Relaxed structures: MgGaN

One point defect at a time was put into MgGaN: Ga-on-Mg antisite; H interstitial. The perfect cell has 24 atoms. Its lattice was held, and the atoms relaxed.

A neutral Ga-on-Mg antisite in MgGaN (P4/nmm), 24-atom cell, relaxed in PBEsol (VASP):
24
Lattice="0 6.3344 0 -6.3344 0 0 3.1672 3.1672 7.4507" pbc="T T T"
Ga -4.665 6.244 0.643
Ga -1.504 3.083 0.687
Ga -4.838 3.248 0.657
Ga -1.669 6.417 0.657
N -4.758 3.174 2.53
N -1.595 6.337 2.53
N -1.58 3.159 2.567
N -4.754 6.333 2.557
Mg -3.18 1.607 2.738
Mg 0.004 1.575 2.743
Mg -3.142 4.722 2.738
Mg -0.027 4.76 2.738
Ga 1.603 6.311 4.596
Mg -1.566 3.145 4.678
Mg 1.564 3.18 4.674
Mg -1.6 6.349 4.674
N -3.209 4.789 4.915
N 0.068 4.833 4.917
N -3.253 7.846 4.917
N 0.038 7.875 4.918
Ga -3.099 4.679 6.811
Ga -0.066 4.856 6.816
Ga 0.097 7.816 6.815
Ga -3.277 7.98 6.816

A neutral H interstitial in MgGaN (P4/nmm), 24-atom cell, relaxed in PBEsol (VASP):
25
Lattice="0 6.3344 0 -6.3344 0 0 3.1672 3.1672 7.4507" pbc="T T T"
Ga -1.564 3.1 0.64
Ga -4.903 3.286 0.637
Ga -4.682 6.234 0.663
Ga -1.777 6.436 0.658
N -4.813 3.204 2.519
N -1.647 3.19 2.52
N -4.806 6.348 2.531
N -1.657 6.359 2.53
Mg -0.043 1.645 2.661
Mg -3.212 4.733 2.708
Mg -0.085 4.796 2.713
Mg -3.248 1.617 2.754
Mg -1.482 6.515 4.619
Mg 1.354 6.478 4.614
Mg -1.584 3.197 4.657
Mg 1.445 3.236 4.657
N -0.079 4.853 4.893
N -3.231 7.822 4.908
N -0.051 8.032 4.906
N -3.232 4.618 4.995
H -3.227 5.661 4.991
Ga -0.156 4.898 6.781
Ga 0.036 7.869 6.801
Ga -3.324 7.997 6.785
Ga -3.122 4.564 6.945
